Crystal record: Eu2Ni12P7 (P-6)

The starting structure is Materials Project mp-1191284.

Method
VASP relaxed the atoms and the lattice in PBE+U, with PBE PAW potentials (P, Ni_pv, Eu), a 520 eV cutoff, Gaussian smearing of 0.1 eV, U = 6 eV on Eu f and 4×7×4 k-points along the computed cell's own vectors. The spins are collinear and spin–orbit coupling is left out, so no moment has an orbital part. An atom's moment is the part within a sphere round it, so the atoms' moments needn't add up to the cell's. In a test, a search of spin orders like the one below ended with antiparallel spins for three in four known antiferromagnets, and with parallel ones for seven in eight ferromagnets.

Computing times, on virtual CPUs of a shared server
Method | k-points | Work | Runs | Total CPU time
PBE+U (VASP) | 4×7×4 | 1 cell of 21 atoms, relaxed | 6 | 40 h
A total includes any relaxation, mostly from another method's geometry, and further runs for band edges, spin states, other properties or references, whose cells and meshes can differ.

The PBE+U formation energy is against the pure elements, each relaxed by the same method, and has no fitted corrections. In a test on known compounds, such values lay typically 0.05 eV per atom from measured enthalpies, and over 0.18 in one case of ten. It doesn't show whether the crystal is stable against other compounds.

Results
Property | Method and value
Net spin moment of the 21-atom cell | PBE+U gives 0.04 μB
Formation energy | PBE+U gives −0.664 eV/atom
Volume | PBE+U gives 12.75 Å³ per atom

In PBE+U the state given has antiparallel spins that cancel, and no gap or one of under 0.1 eV. Its spins started with sizes of 7 μB on Eu. The crystal was first relaxed from a start with the spin of Eu opposed to those of the 3d metals, and two other patterns of signs were then tried at that geometry. The lower lay 4 meV per atom of Eu below the first state, so it was relaxed in its turn and is the one given. The first had parallel spins, with a net moment of 14.34 μB for this cell. So small a difference leaves the true order open. The relaxation kept the symmetry of the atoms and their starting spins. Any distortions of under 0.02 Å were then averaged out. The crystal started in the space group Pm and ended in P-6. That change may belong to this one state at 0 K, and need not be seen in a sample.

Structure
The crystal is hexagonal (P-6). Its 21-atom cell in extended XYZ format, in Å:
21
Lattice="9.1292 0 -0.0092 0 3.7092 0 -4.5567 0 7.9107" pbc="T T T"
P 2.228 0 5.562
P -0.854 0 3.2
P -1.359 0 7.05
P 5.447 1.855 4.743
P 5.957 1.855 0.812
P 2.298 1.855 2.337
P 0 0 0
Ni 0.907 0 7.45
Ni 1.441 0 3.4
Ni -2.333 0 4.962
Ni 4.438 0 5.753
Ni 7.335 0 1.181
Ni 1.928 0 0.958
Ni 3.057 1.855 4.537
Ni 6.973 1.855 2.986
Ni 3.671 1.855 0.37
Ni 3.076 1.855 7.174
Ni 0.119 1.855 1.66
Ni -3.178 1.855 6.978
Eu 4.567 0 2.631
Eu 0.005 1.855 5.271

Spin moments in μB, in the same order of atoms:
PBE+U: 0.01 0.01 0.01 −0.01 −0.01 −0.01 0.00 −0.01 −0.01 −0.01 0.00 0.00 0.00 0.01 0.01 0.01 0.00 0.00 0.00 6.64 −6.64